Relaxed structures: Nb5Ru6Pt

In Nb5Ru6Pt, a fraction x of the Ru atoms was replaced by Co. Every composition used one cell of 12 atoms with 6 of these sites, and the atoms and the lattice relaxed.

Nb5Ru6Pt (Immm), relaxed in PBEsol:
{"group": "Immm", "cell": {"a": 4.255, "b": 6.81, "c": 12.664}, "sites": [["Nb", "2a", 0, 0, 0], ["Nb", "4i", 0, 0, 0.3577], ["Nb", "4j", 0, 0.5, 0.3183], ["Pt", "2d", 0, 0.5, 0], ["Ru", "4h", 0, 0.2811, 0.5], ["Ru", "8l", 0, 0.231, 0.1691]]}

Nb5CoRu5Pt (Imm2), relaxed in PBEsol:
{"group": "Imm2", "cell": {"a": 4.283, "b": 12.754, "c": 6.582}, "sites": [["Co", "2b", 0, 0.5, 0.285], ["Nb", "2a", 0, 0, 0.972], ["Nb", "4d", 0, 0.3229, 0.4979], ["Nb", "4d", 0, 0.359, 0.0064], ["Pt", "2a", 0, 0, 0.5212], ["Ru", "2b", 0, 0.5, 0.7168], ["Ru", "4d", 0, 0.164, 0.2313], ["Ru", "4d", 0, 0.1766, 0.767]]}

Nb5Co4Ru2Pt (Imm2), relaxed in PBEsol:
{"group": "Imm2", "cell": {"a": 4.27, "b": 12.735, "c": 6.244}, "sites": [["Co", "2b", 0, 0.5, 0.3004], ["Co", "2b", 0, 0.5, 0.7254], ["Co", "4d", 0, 0.1913, 0.7605], ["Nb", "2a", 0, 0, 0.9725], ["Nb", "4d", 0, 0.3285, 0.4882], ["Nb", "4d", 0, 0.3569, 0.0053], ["Pt", "2a", 0, 0, 0.5303], ["Ru", "4d", 0, 0.1628, 0.2317]]}

Nb5Co5RuPt (Imm2), spin-polarized, unstable to distortion according to a learned potential, relaxed in PBEsol:
{"group": "Imm2", "cell": {"a": 4.245, "b": 12.362, "c": 6.369}, "sites": [["Co", "2b", 0, 0.5, 0.7151], ["Co", "4d", 0, 0.1685, 0.7763], ["Co", "4d", 0, 0.1882, 0.2176], ["Nb", "2a", 0, 0, 0.0378], ["Nb", "4d", 0, 0.3205, 0.5044], ["Nb", "4d", 0, 0.3548, 0.9924], ["Pt", "2a", 0, 0, 0.4793], ["Ru", "2b", 0, 0.5, 0.2862]]}

Nb5Co6Pt (Immm), unstable to distortion according to a learned potential, relaxed in PBEsol:
{"group": "Immm", "cell": {"a": 4.269, "b": 6.159, "c": 12.408}, "sites": [["Co", "4h", 0, 0.2911, 0.5], ["Co", "8l", 0, 0.2203, 0.1812], ["Nb", "2a", 0, 0, 0], ["Nb", "4i", 0, 0, 0.357], ["Nb", "4j", 0, 0.5, 0.3235], ["Pt", "2d", 0, 0.5, 0]]}
